Relaxed structures: V2WMo2

In V2WMo2, every Mo atom was replaced by Cr, Mn or Re. Each began in the structure of V2WMo2, and the atoms and the lattice relaxed within its symmetry.

V2WMo2 (R-3m), relaxed in PBEsol:
{"group": "R-3m", "cell": {"a": 4.324, "c": 13.317}, "sites": [["Mo", "6c", 0, 0, 0.2004], ["V", "6c", 0, 0, 0.3984], ["W", "3a", 0, 0, 0]]}

V2WMo2 (R-3m), relaxed in r2SCAN+rVV10:
{"group": "R-3m", "cell": {"a": 4.339, "c": 13.385}, "sites": [["Mo", "6c", 0, 0, 0.2003], ["V", "6c", 0, 0, 0.3981], ["W", "3a", 0, 0, 0]]}

V2WMo2 (R-3m), relaxed in HSE06:
{"group": "R-3m", "cell": {"a": 4.314, "c": 13.471}, "sites": [["Mo", "6c", 0, 0, 0.2003], ["V", "6c", 0, 0, 0.3979], ["W", "3a", 0, 0, 0]]}

V2WCr2 (R-3m), relaxed in PBEsol:
{"group": "R-3m", "cell": {"a": 4.153, "c": 12.788}, "sites": [["Cr", "6c", 0, 0, 0.1979], ["V", "6c", 0, 0, 0.4008], ["W", "3a", 0, 0, 0]]}

V2WCr2 (R-3m), relaxed in r2SCAN+rVV10:
{"group": "R-3m", "cell": {"a": 4.158, "c": 12.895}, "sites": [["Cr", "6c", 0, 0, 0.1973], ["V", "6c", 0, 0, 0.4005], ["W", "3a", 0, 0, 0]]}

V2WCr2 (R-3m), relaxed in HSE06:
{"group": "R-3m", "cell": {"a": 4.124, "c": 13.022}, "sites": [["Cr", "6c", 0, 0, 0.1964], ["V", "6c", 0, 0, 0.4003], ["W", "3a", 0, 0, 0]]}

V2WMn2 (R-3m), relaxed in PBEsol:
{"group": "R-3m", "cell": {"a": 4.127, "c": 12.572}, "sites": [["Mn", "6c", 0, 0, 0.2014], ["V", "6c", 0, 0, 0.4015], ["W", "3a", 0, 0, 0]]}

V2WMn2 (R-3m), relaxed in r2SCAN+rVV10 (doubtful: a missing or small moment may come from starting with too little spin, or none):
{"group": "R-3m", "cell": {"a": 4.139, "c": 12.615}, "sites": [["Mn", "6c", 0, 0, 0.2011], ["V", "6c", 0, 0, 0.4011], ["W", "3a", 0, 0, 0]]}

V2WRe2 (R-3m), relaxed in PBEsol:
{"group": "R-3m", "cell": {"a": 4.295, "c": 13.191}, "sites": [["Re", "6c", 0, 0, 0.2017], ["V", "6c", 0, 0, 0.3995], ["W", "3a", 0, 0, 0]]}

V2WRe2 (R-3m), relaxed in r2SCAN+rVV10:
{"group": "R-3m", "cell": {"a": 4.307, "c": 13.227}, "sites": [["Re", "6c", 0, 0, 0.2014], ["V", "6c", 0, 0, 0.3994], ["W", "3a", 0, 0, 0]]}

V2WRe2 (R-3m), relaxed in HSE06:
{"group": "R-3m", "cell": {"a": 4.298, "c": 13.232}, "sites": [["Re", "6c", 0, 0, 0.2018], ["V", "6c", 0, 0, 0.3995], ["W", "3a", 0, 0, 0]]}

V2WMn2 (R-3m), held on the lattice of V2WMo2, spin-polarized, relaxed in r2SCAN (doubtful):
{"group": "R-3m", "cell": {"a": 4.349, "c": 13.419}, "sites": [["Mn", "6c", 0, 0, 0.2071], ["V", "6c", 0, 0, 0.4035], ["W", "3a", 0, 0, 0]]}

V2WMn2 (R-3m), held on the lattice of V2WMo2, spin-polarized, relaxed in PBEsol (doubtful):
{"group": "R-3m", "cell": {"a": 4.324, "c": 13.317}, "sites": [["Mn", "6c", 0, 0, 0.2031], ["V", "6c", 0, 0, 0.4003], ["W", "3a", 0, 0, 0]]}

V2WMn2 (R-3m), held on the lattice of V2WMo2, spin-polarized, relaxed in r2SCAN+rVV10 (doubtful):
{"group": "R-3m", "cell": {"a": 4.339, "c": 13.384}, "sites": [["Mn", "6c", 0, 0, 0.2071], ["V", "6c", 0, 0, 0.4036], ["W", "3a", 0, 0, 0]]}
